W2GeSi3 (Aem2)

The starting structure is that of WSi2 (I4/mmm), with 1/4 of the Si replaced by Ge in one ordered arrangement.

We optimised the atoms and lattice with plane-wave LDA in GPAW, keeping the symmetry. For comparison we relaxed it with the machine-learned potential MACE-MPA-0.

Computing times, on virtual CPUs of a shared server
Method | k-points | One run
LDA (GPAW) | 4×8×8 | 2.6 min on 4 CPUs
r2SCAN+rVV10 (VASP) | 4×8×8 | not given
MACE-MPA-0 | n/a | under 1 s on 1 CPU
One run is the wall time to compute the 12-atom cell from scratch, at fixed geometry with those k-points, plus any analysis of its bands, orbitals and charges, which differs between methods.

The density of states is a broadened average over interpolated bands, and can be 20% or more from the value at the Fermi level itself.

Property | LDA | MACE-MPA-0
Formation energy (eV/atom) | −0.312 | −0.244
Bulk modulus (GPa) | n/a | 271
Density of states within 0.4 eV of E_F (states/eV per atom) | 0.15 | n/a

At 0 K, MACE-MPA-0 finds no imaginary vibration in a supercell of 48 atoms.

The crystal is orthorhombic, Aem2 (No. 39), with a = 9.086 Å, b = 4.544 Å, c = 7.865 Å. Its sites are Si 4c (0.371, 1/4, 0.087), 4c (0.125, 1/4, 0.914), 4c (0.122, 1/4, 0.585); Ge 4c (0.375, 1/4, 0.417); W 4c (0.627, 1/4, 0.249), 4c (0.123, 1/4, 0.248).